Relaxed structures: SrCu4As2

One point defect at a time was put into SrCu4As2: Cu vacancy (next to 4 As and 6 Cu); Sr vacancy. The perfect cell has 28 atoms. Its lattice was held, and the atoms relaxed.

SrCu4As2 (R-3m), relaxed in r2SCAN:
{"group": "R-3m", "cell": {"a": 4.158, "c": 23.61}, "sites": [["As", "6c", 0, 0, 0.2476], ["Cu", "6c", 0, 0, 0.1447], ["Cu", "6c", 0, 0, 0.4412], ["Sr", "3a", 0, 0, 0]]}

SrCu4As2 (R-3m), relaxed in r2SCAN+rVV10:
{"group": "R-3m", "cell": {"a": 4.141, "c": 23.458}, "sites": [["As", "6c", 0, 0, 0.2479], ["Cu", "6c", 0, 0, 0.1446], ["Cu", "6c", 0, 0, 0.4414], ["Sr", "3a", 0, 0, 0]]}

A neutral Cu vacancy (next to 4 As and 6 Cu) in SrCu4As2 (R-3m), 28-atom cell, relaxed in r2SCAN:
{"group": "R3m", "cell": {"a": 8.316, "c": 23.61}, "sites": [["As", "3a", 0, 0, 0.2442], ["As", "3a", 0, 0, 0.759], ["As", "9b", 0.0009, 0.5005, 0.2469], ["As", "9b", 0.1672, 0.3345, 0.0858], ["Cu", "3a", 0, 0, 0.1423], ["Cu", "3a", 0, 0, 0.4469], ["Cu", "3a", 0, 0, 0.565], ["Cu", "9b", 0.0079, 0.504, 0.5564], ["Cu", "9b", 0.1682, 0.3364, 0.1892], ["Cu", "9b", 0.1687, 0.3373, 0.7732], ["Cu", "9b", 0.1755, 0.351, 0.4784], ["Sr", "3a", 0, 0, 0.998], ["Sr", "9b", 0.1675, 0.3351, 0.3333]]}

A neutral Cu vacancy (next to 4 As and 6 Cu) in SrCu4As2 (R-3m), 28-atom cell, relaxed in PBE:
{"group": "R3m", "cell": {"a": 8.403, "c": 23.734}, "sites": [["As", "3a", 0, 0, 0.2449], ["As", "3a", 0, 0, 0.7583], ["As", "9b", 0.0007, 0.5004, 0.2474], ["As", "9b", 0.1674, 0.3349, 0.0853], ["Cu", "3a", 0, 0, 0.1427], ["Cu", "3a", 0, 0, 0.447], ["Cu", "3a", 0, 0, 0.5663], ["Cu", "9b", 0.0079, 0.5039, 0.5567], ["Cu", "9b", 0.1689, 0.3378, 0.1891], ["Cu", "9b", 0.169, 0.3379, 0.772], ["Cu", "9b", 0.1768, 0.3536, 0.4786], ["Sr", "3a", 0, 0, 0.9983], ["Sr", "9b", 0.1676, 0.3351, 0.3333]]}

A neutral Sr vacancy in SrCu4As2 (R-3m), 28-atom cell, relaxed in r2SCAN:
{"group": "R-3m", "cell": {"a": 8.316, "c": 23.61}, "sites": [["As", "6c", 0, 0, 0.2459], ["As", "18h", 0.0052, 0.5026, 0.7531], ["Cu", "6c", 0, 0, 0.1399], ["Cu", "6c", 0, 0, 0.4426], ["Cu", "18h", 0.0015, 0.5007, 0.4415], ["Cu", "18h", 0.003, 0.5015, 0.1438], ["Sr", "9e", 0, 0.5, 0]]}

A neutral Sr vacancy in SrCu4As2 (R-3m), 28-atom cell, relaxed in PBE:
{"group": "R-3m", "cell": {"a": 8.403, "c": 23.734}, "sites": [["As", "6c", 0, 0, 0.2467], ["As", "18h", 0.0059, 0.5029, 0.7525], ["Cu", "6c", 0, 0, 0.1406], ["Cu", "6c", 0, 0, 0.4413], ["Cu", "18h", 0.0017, 0.5008, 0.4409], ["Cu", "18h", 0.0035, 0.5018, 0.1438], ["Sr", "9e", 0, 0.5, 0]]}

A neutral Sr vacancy in SrCu4As2 (R-3m), 28-atom cell, relaxed in r2SCAN+rVV10:
{"group": "R-3m", "cell": {"a": 8.283, "c": 23.458}, "sites": [["As", "6c", 0, 0, 0.2462], ["As", "18h", 0.0057, 0.5028, 0.7526], ["Cu", "6c", 0, 0, 0.1398], ["Cu", "6c", 0, 0, 0.4427], ["Cu", "18h", 0.0016, 0.5008, 0.4416], ["Cu", "18h", 0.0028, 0.5014, 0.1438], ["Sr", "9e", 0, 0.5, 0]]}
